Relaxed structures: CdO

In CdO, a fraction x of the Cd atoms was replaced by Zn. Every composition used one cell of 8 atoms with 4 of these sites, and the atoms and the lattice relaxed.

ZnCd3O4 (Pm-3m), unstable to distortion according to a learned potential, relaxed in PBE:
{"group": "Pm-3m", "cell": {"a": 4.682}, "sites": [["Cd", "3c", 0, 0.5, 0.5], ["O", "1b", 0.5, 0.5, 0.5], ["O", "3d", 0, 0, 0.5], ["Zn", "1a", 0, 0, 0]]}

Zn3CdO4 (Pm-3m), unstable to distortion according to a learned potential, relaxed in PBE:
{"group": "Pm-3m", "cell": {"a": 4.469}, "sites": [["Cd", "1b", 0.5, 0.5, 0.5], ["O", "1a", 0, 0, 0], ["O", "3c", 0, 0.5, 0.5], ["Zn", "3d", 0, 0, 0.5]]}
